Relaxed structures: FeCo3Ga2

Films of FeCo3Ga2 with (110) faces were cut to different thicknesses. Each has the bulk's composition, and bare surfaces. The in-plane lattice was held at the bulk's, and all atoms relaxed.

The (110) surface of FeCo3Ga2 (P4/mmm), 4.0 Å film, spin-polarized, relaxed in PBEsol:
12
Lattice="8.4389 0 0 0 4.016 0 0 0 15.008" pbc="T T F"
Ga 2.726 2.008 6.222
Ga 5.713 2.008 6.222
Fe 0 2.008 6.525
Co 1.387 0 6.637
Co 7.052 0 6.637
Co 4.219 0 6.782
Co 4.219 2.008 8.226
Co 1.387 2.008 8.371
Co 7.052 2.008 8.371
Fe 0 0 8.483
Ga 2.726 0 8.786
Ga 5.713 0 8.786

The (110) surface of FeCo3Ga2 (P4/mmm), 6.0 Å film, spin-polarized, relaxed in PBEsol:
18
Lattice="8.4389 0 0 0 4.016 0 0 0 17.016" pbc="T T F"
Ga 2.782 2.008 6.3
Ga 5.657 2.008 6.3
Co 1.387 0 6.614
Co 4.219 0 6.572
Co 7.052 0 6.614
Fe 0 2.008 6.559
Fe 0 0 8.508
Ga 2.827 0 8.508
Ga 5.612 0 8.508
Co 1.362 2.008 8.508
Co 4.219 2.008 8.508
Co 7.077 2.008 8.508
Co 1.387 0 10.402
Co 4.219 0 10.444
Co 7.052 0 10.402
Fe 0 2.008 10.458
Ga 2.782 2.008 10.716
Ga 5.657 2.008 10.716

The (110) surface of FeCo3Ga2 (P4/mmm), 8.0 Å film, spin-polarized, relaxed in PBEsol:
24
Lattice="8.4389 0 0 0 4.016 0 0 0 19.0241" pbc="T T F"
Ga 2.783 2.008 6.287
Ga 5.656 2.008 6.287
Fe 0 2.008 6.537
Co 1.386 0 6.623
Co 4.219 0 6.604
Co 7.053 0 6.623
Fe 0 0 8.504
Ga 2.807 0 8.53
Ga 5.632 0 8.53
Co 1.352 2.008 8.501
Co 4.219 2.008 8.499
Co 7.087 2.008 8.501
Co 1.352 0 10.523
Co 4.219 0 10.525
Co 7.087 0 10.523
Fe 0 2.008 10.52
Ga 2.807 2.008 10.494
Ga 5.632 2.008 10.494
Co 1.386 2.008 12.401
Co 4.219 2.008 12.42
Co 7.053 2.008 12.401
Fe 0 0 12.487
Ga 2.783 0 12.737
Ga 5.656 0 12.737
